Relaxed structures: CuZn

Films of CuZn with (11-20) faces were cut to different thicknesses. Each has the bulk's composition, and bare surfaces. Indices refer to the conventional cell of the ordered crystal (R-3m). On the cubic axes of the simpler crystal in which Cu and Zn aren't told apart, (11-20) is of the type {110}. The in-plane lattice was held at the bulk's, and all atoms relaxed.

CuZn (R-3m), relaxed in PBEsol:
{"group": "R-3m", "cell": {"a": 2.62, "c": 12.47}, "sites": [["Cu", "3b", 0, 0, 0.5], ["Zn", "3a", 0, 0, 0]]}

The (11-20) surface of CuZn (R-3m), 3.9 Å film, relaxed in PBEsol:
6
Lattice="4.4233 0.0082 0 -1.5597 4.2614 0 0 0 15.6256" pbc="T T F"
Zn -0.78 2.131 6.484
Cu 2.212 0.004 6.623
Zn 0 0 7.813
Cu 1.432 2.135 7.813
Cu 2.212 0.004 9.003
Zn -0.78 2.131 9.141

The (11-20) surface of CuZn (R-3m), 5.3 Å film, relaxed in PBEsol:
8
Lattice="4.4233 0.0082 0 -1.5597 4.2614 0 0 0 16.9384" pbc="T T F"
Zn -0.78 2.131 6.51
Cu 2.212 0.004 6.719
Zn 0 0 7.693
Cu 1.432 2.135 7.725
Cu 2.212 0.004 9.214
Zn -0.78 2.131 9.245
Cu 1.432 2.135 10.219
Zn 0 0 10.428

The (11-20) surface of CuZn (R-3m), 6.6 Å film, relaxed in PBEsol:
10
Lattice="4.4233 0.0082 0 -1.5597 4.2614 0 0 0 18.2512" pbc="T T F"
Zn -0.78 2.131 6.469
Cu 2.212 0.004 6.671
Zn 0 0 7.713
Cu 1.432 2.135 7.78
Cu 2.212 0.004 9.126
Zn -0.78 2.131 9.126
Zn 0 0 10.539
Cu 1.432 2.135 10.471
Cu 2.212 0.004 11.58
Zn -0.78 2.131 11.782

The (11-20) surface of CuZn (R-3m), 7.9 Å film, relaxed in PBEsol:
12
Lattice="4.4233 0.0082 0 -1.5597 4.2614 0 0 0 19.564" pbc="T T F"
Zn -0.78 2.131 6.517
Cu 2.212 0.004 6.699
Zn 0 0 7.694
Cu 1.432 2.135 7.792
Cu 2.212 0.004 9.184
Zn -0.78 2.131 9.173
Zn 0 0 10.391
Cu 1.432 2.135 10.38
Cu 2.212 0.004 11.772
Zn -0.78 2.131 11.87
Cu 1.432 2.135 12.865
Zn 0 0 13.047
